Relaxed structures: In3Al2As4Sb

In In3Al2As4Sb, one Al atom in 6 (next to 4 As) was replaced by Mg or Zn. All runs used one cell of 30 atoms, in which the atoms and the lattice relaxed.

In3Al2As4Sb (C2), relaxed in r2SCAN:
{"group": "C2", "cell": {"a": 6.023, "b": 30.144, "c": 4.249, "beta": 134.86}, "sites": [["Al", "2b", 0, 0.0516, 0.5], ["Al", "2b", 0, 0.8457, 0.5], ["As", "2a", 0, 0.008, 0], ["As", "2a", 0, 0.1982, 0], ["As", "2a", 0, 0.5949, 0], ["As", "2a", 0, 0.8016, 0], ["In", "2b", 0, 0.2496, 0.5], ["In", "2b", 0, 0.4563, 0.5], ["In", "2b", 0, 0.647, 0.5], ["Sb", "2a", 0, 0.3971, 0]]}

In3Al2As4Sb (C2), relaxed in PBEsol:
{"group": "C2", "cell": {"a": 6.01, "b": 29.999, "c": 4.24, "beta": 134.85}, "sites": [["Al", "2b", 0, 0.0516, 0.5], ["Al", "2b", 0, 0.8457, 0.5], ["As", "2a", 0, 0.0079, 0], ["As", "2a", 0, 0.1982, 0], ["As", "2a", 0, 0.595, 0], ["As", "2a", 0, 0.8015, 0], ["In", "2b", 0, 0.2496, 0.5], ["In", "2b", 0, 0.4563, 0.5], ["In", "2b", 0, 0.647, 0.5], ["Sb", "2a", 0, 0.3973, 0]]}

Mg substituting for Al (next to 4 As) in In3Al2As4Sb (C2), 1 in 6, relaxed in r2SCAN:
30
Lattice="4.2203 4.2905 0 8.4564 -4.3063 0 -2.1101 -2.1453 -15.2126" pbc="T T T"
In 6.312 -4.313 -13.931
In 2.113 -0.003 -13.928
In 6.37 0.002 -13.931
Sb 8.443 -4.312 -12.059
Sb 4.239 0.001 -12.059
Sb 4.231 -4.301 -12.022
Al 8.457 -2.168 -10.482
Al 0.003 -2.148 -10.493
Al 4.225 -2.143 -10.482
As 6.341 -2.156 -9.151
As 2.108 -2.143 -9.155
As 2.118 2.138 -9.155
In 6.361 -4.309 -7.583
In 2.113 -0.003 -7.578
In 6.321 -0.003 -7.583
As 8.451 -0.011 -6.065
As 0.013 0.012 -6.02
As 4.213 -0.018 -6.02
In 4.213 -2.185 -4.479
In 8.468 -2.127 -4.479
In 4.223 2.143 -4.475
As 6.341 -2.156 -2.905
As 10.567 -2.055 -2.93
As 6.335 2.034 -2.93
Mg 2.113 -0.003 -1.609
Al 6.356 -0.032 -1.603
Al 10.547 0.011 -1.603
As 4.324 -0.005 -0.207
As 8.451 -0.011 -0.243
As 12.579 -0.017 -0.207

Mg substituting for Al (next to 4 As) in In3Al2As4Sb (C2), 1 in 6, relaxed in PBEsol:
30
Lattice="4.2078 4.2786 0 8.4377 -4.3006 0 -2.1039 -2.1393 -15.1422" pbc="T T T"
In 6.297 -4.307 -13.863
In 2.108 -0.004 -13.859
In 6.356 -0.001 -13.863
Sb 4.223 -4.293 -11.967
Sb 8.423 -4.307 -12.009
Sb 4.23 -0.001 -12.009
Al 8.437 -2.17 -10.435
Al 0.004 -2.143 -10.447
Al 4.216 -2.138 -10.435
As 6.326 -2.154 -9.104
As 2.103 -2.139 -9.109
As 2.112 2.131 -9.109
In 6.349 -4.303 -7.549
In 2.108 -0.004 -7.544
In 6.304 -0.005 -7.549
As 0.013 0.013 -5.99
As 4.202 -0.02 -5.99
As 8.43 -0.015 -6.037
In 4.204 -2.183 -4.462
In 8.449 -2.125 -4.462
In 4.211 2.136 -4.458
As 6.326 -2.154 -2.896
As 10.543 -2.057 -2.918
As 6.318 2.027 -2.918
Mg 2.108 -0.004 -1.603
Al 6.342 -0.038 -1.593
Al 10.519 0.008 -1.593
As 4.31 -0.006 -0.205
As 8.43 -0.015 -0.235
As 12.551 -0.024 -0.205

Zn substituting for Al (next to 4 As) in In3Al2As4Sb (C2), 1 in 6, relaxed in r2SCAN:
30
Lattice="4.2015 4.2664 0 8.4213 -4.2846 0 -2.1007 -2.1332 -15.1918" pbc="T T T"
In 6.304 -4.307 -13.928
In 2.104 -0.003 -13.946
In 6.325 0.016 -13.928
Sb 0 -0.002 -12.058
Sb 4.208 -0.004 -12.058
Sb 4.214 -4.279 -12.037
Al 8.419 -2.154 -10.479
Al 0.003 -2.136 -10.485
Al 4.21 -2.136 -10.479
As 2.104 -2.137 -9.144
As 6.314 -2.145 -9.142
As 2.104 2.131 -9.144
In 6.327 -4.283 -7.563
In 2.104 -0.003 -7.561
In 6.302 -0.008 -7.563
As 0.006 0.001 -6
As 4.202 -0.008 -6
As 8.415 -0.012 -6.023
In 4.186 -2.155 -4.452
In 8.443 -2.136 -4.452
In 4.205 2.13 -4.434
As 6.314 -2.145 -2.891
As 10.523 -2.139 -2.872
As 6.307 2.115 -2.872
Zn 2.104 -0.003 -1.603
Al 6.308 -0.007 -1.596
Al 10.523 -0.018 -1.596
As 8.414 -4.287 -0.267
As 4.214 -0.004 -0.267
As 8.415 -0.012 -0.246

Zn substituting for Al (next to 4 As) in In3Al2As4Sb (C2), 1 in 6, relaxed in PBEsol:
30
Lattice="4.1882 4.253 0 8.3999 -4.2764 0 -2.0941 -2.1265 -15.1196" pbc="T T T"
In 6.287 -4.3 -13.86
In 2.098 -0.004 -13.88
In 6.309 0.015 -13.86
Sb 4.204 -4.269 -11.985
Sb 0 -0.002 -12.009
Sb 4.196 -0.005 -12.009
Al 8.397 -2.153 -10.432
Al 0.004 -2.13 -10.439
Al 4.199 -2.131 -10.432
As 2.099 -2.132 -9.096
As 6.298 -2.142 -9.094
As 2.097 2.124 -9.096
In 6.312 -4.274 -7.528
In 2.098 -0.004 -7.525
In 6.284 -0.01 -7.528
As 0.006 0.001 -5.968
As 4.19 -0.009 -5.968
As 8.392 -0.016 -5.992
In 4.174 -2.151 -4.432
In 8.422 -2.133 -4.432
In 4.192 2.123 -4.413
As 6.298 -2.142 -2.879
As 2.096 2.126 -2.853
As 6.288 2.119 -2.853
Zn 2.098 -0.004 -1.594
Al 6.289 -0.007 -1.587
Al 10.495 -0.024 -1.587
As 0.006 -0.003 -0.272
As 4.19 -0.005 -0.272
As 8.392 -0.016 -0.24
